Relaxed structures: Ba2DySbO6

In Ba2DySbO6, one Sb atom in 4 was replaced by Ge, Mo or Bi. All runs used one cell of 40 atoms, in which the atoms and the lattice relaxed.

Ba2DySbO6 (Fm-3m), spin-polarized, relaxed in HISS:
{"group": "Fm-3m", "cell": {"a": 8.395}, "sites": [["Ba", "8c", 0.25, 0.25, 0.25], ["Dy", "4a", 0, 0, 0], ["O", "24e", 0, 0, 0.265], ["Sb", "4b", 0, 0, 0.5]]}

Ba2DySbO6 (Fm-3m), spin-polarized, relaxed in HSE06:
{"group": "Fm-3m", "cell": {"a": 8.432}, "sites": [["Ba", "8c", 0.25, 0.25, 0.25], ["Dy", "4a", 0, 0, 0], ["O", "24e", 0, 0, 0.2639], ["Sb", "4b", 0, 0, 0.5]]}
